Relaxed structures: V3Te2

In V3Te2, one Te atom in 10 was replaced by P, S or Se. All runs used one cell of 25 atoms, in which the atoms and the lattice relaxed.

P substituting for Te in V3Te2 (I4/mmm), 1 in 10, relaxed in r2SCAN+D3(BJ):
{"group": "I4", "cell": {"a": 7.252, "c": 17.688}, "sites": [["P", "2a", 0, 0, 0.4688], ["Te", "2a", 0, 0, 0.7611], ["Te", "8c", 0.0995, 0.7005, 0.2575], ["Te", "8c", 0.1063, 0.697, 0.9397], ["V", "2a", 0, 0, 0.0258], ["V", "2a", 0, 0, 0.1685], ["V", "2a", 0, 0, 0.6047], ["V", "8c", 0.0966, 0.706, 0.5233], ["V", "8c", 0.0989, 0.7002, 0.6738], ["V", "8c", 0.0999, 0.6966, 0.0985]]}

P substituting for Te in V3Te2 (I4/mmm), 1 in 10, relaxed in rVV10:
{"group": "I4", "cell": {"a": 7.36, "c": 18.116}, "sites": [["P", "2a", 0, 0, 0.4699], ["Te", "2a", 0, 0, 0.7597], ["Te", "8c", 0.0998, 0.7005, 0.2569], ["Te", "8c", 0.1076, 0.6968, 0.9404], ["V", "2a", 0, 0, 0.0259], ["V", "2a", 0, 0, 0.1684], ["V", "2a", 0, 0, 0.6046], ["V", "8c", 0.0971, 0.7059, 0.525], ["V", "8c", 0.0994, 0.6996, 0.6721], ["V", "8c", 0.0994, 0.6982, 0.0985]]}

S substituting for Te in V3Te2 (I4/mmm), 1 in 10, relaxed in r2SCAN+D3(BJ):
{"group": "I4", "cell": {"a": 7.255, "c": 17.696}, "sites": [["S", "2a", 0, 0, 0.4694], ["Te", "2a", 0, 0, 0.7598], ["Te", "8c", 0.0994, 0.7007, 0.2574], ["Te", "8c", 0.1032, 0.6969, 0.94], ["V", "2a", 0, 0, 0.0254], ["V", "2a", 0, 0, 0.1698], ["V", "2a", 0, 0, 0.6037], ["V", "8c", 0.0969, 0.7075, 0.524], ["V", "8c", 0.0991, 0.6997, 0.6729], ["V", "8c", 0.0995, 0.698, 0.0987]]}

S substituting for Te in V3Te2 (I4/mmm), 1 in 10, relaxed in rVV10:
{"group": "I4", "cell": {"a": 7.368, "c": 18.108}, "sites": [["S", "2a", 0, 0, 0.4708], ["Te", "2a", 0, 0, 0.7588], ["Te", "8c", 0.0996, 0.7007, 0.2568], ["Te", "8c", 0.1047, 0.6969, 0.9406], ["V", "2a", 0, 0, 0.0255], ["V", "2a", 0, 0, 0.1693], ["V", "2a", 0, 0, 0.6039], ["V", "8c", 0.0973, 0.707, 0.5255], ["V", "8c", 0.0991, 0.6991, 0.0986], ["V", "8c", 0.0996, 0.6994, 0.6715]]}

Se substituting for Te in V3Te2 (I4/mmm), 1 in 10, relaxed in r2SCAN+D3(BJ):
{"group": "I4", "cell": {"a": 7.279, "c": 17.651}, "sites": [["Se", "2a", 0, 0, 0.4569], ["Te", "2a", 0, 0, 0.7589], ["Te", "8c", 0.0996, 0.7006, 0.2579], ["Te", "8c", 0.1017, 0.698, 0.9409], ["V", "2a", 0, 0, 0.0262], ["V", "2a", 0, 0, 0.1715], ["V", "2a", 0, 0, 0.6017], ["V", "8c", 0.0984, 0.7041, 0.5253], ["V", "8c", 0.0994, 0.6998, 0.6729], ["V", "8c", 0.0998, 0.6989, 0.0993]]}

Se substituting for Te in V3Te2 (I4/mmm), 1 in 10, relaxed in rVV10:
{"group": "I4", "cell": {"a": 7.395, "c": 18.056}, "sites": [["Se", "2a", 0, 0, 0.4578], ["Te", "2a", 0, 0, 0.7579], ["Te", "8c", 0.0998, 0.7005, 0.2572], ["Te", "8c", 0.1028, 0.6981, 0.9415], ["V", "2a", 0, 0, 0.0266], ["V", "2a", 0, 0, 0.1708], ["V", "2a", 0, 0, 0.6017], ["V", "8c", 0.0986, 0.7034, 0.5266], ["V", "8c", 0.0996, 0.6996, 0.0993], ["V", "8c", 0.0997, 0.6995, 0.6716]]}
